Relaxed structures: CoAuCu2Sn4

A uniaxial stress strained CoAuCu2Sn4 along [11-20]. Positive strain is tensile. The atoms and the rest of the lattice relaxed, so that the only stress is the imposed one.

CoAuCu2Sn4 (P3m1), relaxed in r2SCAN (GPAW):
{"group": "P3m1", "cell": {"a": 4.08, "c": 10.539}, "sites": [["Au", "1a", 0, 0, 0.7535], ["Co", "1a", 0, 0, 0.0085], ["Cu", "1a", 0, 0, 0.2461], ["Cu", "1a", 0, 0, 0.4899], ["Sn", "1b", "1/3", "2/3", 0.1174], ["Sn", "1b", "1/3", "2/3", 0.6081], ["Sn", "1c", "2/3", "1/3", 0.3701], ["Sn", "1c", "2/3", "1/3", 0.9063]]}

CoAuCu2Sn4 (P3m1), relaxed in PBEsol (SIESTA):
{"group": "P3m1", "cell": {"a": 4.068, "c": 10.438}, "sites": [["Au", "1a", 0, 0, 0.7537], ["Co", "1a", 0, 0, 0.0088], ["Cu", "1a", 0, 0, 0.2465], ["Cu", "1a", 0, 0, 0.49], ["Sn", "1b", "1/3", "2/3", 0.1188], ["Sn", "1b", "1/3", "2/3", 0.6078], ["Sn", "1c", "2/3", "1/3", 0.3692], ["Sn", "1c", "2/3", "1/3", 0.9052]]}

CoAuCu2Sn4 (P3m1), -1% uniaxial strain along [11-20], relaxed in PBE (VASP):
{"group": "Cm", "cell": {"a": 7.187, "b": 4.089, "c": 10.662, "beta": 90.1}, "sites": [["Au", "2a", 0.0006, 0, 0.7543], ["Co", "2a", 0.4999, 0.5, 0.0084], ["Cu", "2a", 0.0003, 0, 0.4902], ["Cu", "2a", 0.4993, 0.5, 0.2457], ["Sn", "2a", 0.168, 0.5, 0.1168], ["Sn", "2a", 0.1693, 0.5, 0.6096], ["Sn", "2a", 0.331, 0, 0.3695], ["Sn", "2a", 0.3316, 0, 0.9057]]}

CoAuCu2Sn4 (P3m1), -1% uniaxial strain along [11-20], relaxed in PBEsol (SIESTA):
{"group": "Cm", "cell": {"a": 7.086, "b": 4.027, "c": 10.456, "beta": 90.12}, "sites": [["Au", "2a", 0.0005, 0, 0.7537], ["Co", "2a", 0.4998, 0.5, 0.0088], ["Cu", "2a", 0.0003, 0, 0.49], ["Cu", "2a", 0.4994, 0.5, 0.2464], ["Sn", "2a", 0.1681, 0.5, 0.1189], ["Sn", "2a", 0.1695, 0.5, 0.6078], ["Sn", "2a", 0.331, 0, 0.3693], ["Sn", "2a", 0.3314, 0, 0.9051]]}

CoAuCu2Sn4 (P3m1), -2% uniaxial strain along [11-20], relaxed in PBE (VASP):
{"group": "Cm", "cell": {"a": 7.223, "b": 4.048, "c": 10.684, "beta": 90.2}, "sites": [["Au", "2a", 0.0012, 0, 0.7544], ["Co", "2a", 0.4998, 0.5, 0.0084], ["Cu", "2a", 0.0006, 0, 0.4901], ["Cu", "2a", 0.4985, 0.5, 0.2456], ["Sn", "2a", 0.1693, 0.5, 0.1169], ["Sn", "2a", 0.1721, 0.5, 0.6097], ["Sn", "2a", 0.3286, 0, 0.3694], ["Sn", "2a", 0.3298, 0, 0.9056]]}

CoAuCu2Sn4 (P3m1), -2% uniaxial strain along [11-20], relaxed in PBEsol (SIESTA):
{"group": "Cm", "cell": {"a": 7.124, "b": 3.986, "c": 10.488, "beta": 90.22}, "sites": [["Au", "2a", 0.001, 0, 0.7538], ["Co", "2a", 0.4995, 0.5, 0.0088], ["Cu", "2a", 0.0008, 0, 0.49], ["Cu", "2a", 0.4988, 0.5, 0.2463], ["Sn", "2a", 0.1696, 0.5, 0.119], ["Sn", "2a", 0.1724, 0.5, 0.6079], ["Sn", "2a", 0.3287, 0, 0.3692], ["Sn", "2a", 0.3292, 0, 0.905]]}

CoAuCu2Sn4 (P3m1), -3% uniaxial strain along [11-20], relaxed in PBE (VASP):
{"group": "Cm", "cell": {"a": 7.265, "b": 4.007, "c": 10.706, "beta": 90.3}, "sites": [["Au", "2a", 0.0018, 0, 0.7545], ["Co", "2a", 0.4996, 0.5, 0.0084], ["Cu", "2a", 0.0009, 0, 0.49], ["Cu", "2a", 0.4979, 0.5, 0.2454], ["Sn", "2a", 0.1709, 0.5, 0.117], ["Sn", "2a", 0.175, 0.5, 0.6099], ["Sn", "2a", 0.326, 0, 0.3693], ["Sn", "2a", 0.3279, 0, 0.9055]]}

CoAuCu2Sn4 (P3m1), -3% uniaxial strain along [11-20], relaxed in r2SCAN (GPAW):
{"group": "Cm", "cell": {"a": 7.178, "b": 3.958, "c": 10.606, "beta": 90.32}, "sites": [["Au", "2a", 0.0017, 0, 0.7539], ["Co", "2a", 0.4996, 0.5, 0.0086], ["Cu", "2a", 0.0009, 0, 0.4897], ["Cu", "2a", 0.498, 0.5, 0.2458], ["Sn", "2a", 0.1711, 0.5, 0.1175], ["Sn", "2a", 0.1749, 0.5, 0.6085], ["Sn", "2a", 0.3262, 0, 0.37], ["Sn", "2a", 0.3277, 0, 0.906]]}

CoAuCu2Sn4 (P3m1), -3% uniaxial strain along [11-20], relaxed in PBEsol (SIESTA):
{"group": "Cm", "cell": {"a": 7.17, "b": 3.946, "c": 10.503, "beta": 90.35}, "sites": [["Au", "2a", 0.0014, 0, 0.7539], ["Co", "2a", 0.4992, 0.5, 0.0088], ["Cu", "2a", 0.0012, 0, 0.4899], ["Cu", "2a", 0.4983, 0.5, 0.2462], ["Sn", "2a", 0.1713, 0.5, 0.1191], ["Sn", "2a", 0.1753, 0.5, 0.6081], ["Sn", "2a", 0.3262, 0, 0.3691], ["Sn", "2a", 0.327, 0, 0.905]]}

CoAuCu2Sn4 (P3m1), -3% uniaxial strain along [11-20], other dimensions held, relaxed in PBE (VASP):
{"group": "Cm", "cell": {"a": 7.154, "b": 4.007, "c": 10.637, "beta": 90.0}, "sites": [["Au", "2a", 0.0011, 0, 0.2459], ["Co", "2a", 0.4998, 0.5, 0.9915], ["Cu", "2a", 0.0005, 0, 0.5101], ["Cu", "2a", 0.4986, 0.5, 0.7541], ["Sn", "2a", 0.1693, 0.5, 0.8821], ["Sn", "2a", 0.1722, 0.5, 0.3908], ["Sn", "2a", 0.3285, 0, 0.6307], ["Sn", "2a", 0.3298, 0, 0.0948]]}

CoAuCu2Sn4 (P3m1), -3% uniaxial strain along [11-20], other dimensions held, relaxed in PBEsol (SIESTA):
{"group": "Cm", "cell": {"a": 7.046, "b": 3.946, "c": 10.441, "beta": 90.0}, "sites": [["Au", "2a", 0.0008, 0, 0.2464], ["Co", "2a", 0.4994, 0.5, 0.9911], ["Cu", "2a", 0.0009, 0, 0.5102], ["Cu", "2a", 0.499, 0.5, 0.7535], ["Sn", "2a", 0.1694, 0.5, 0.8801], ["Sn", "2a", 0.1723, 0.5, 0.3926], ["Sn", "2a", 0.3291, 0, 0.6309], ["Sn", "2a", 0.3292, 0, 0.0953]]}
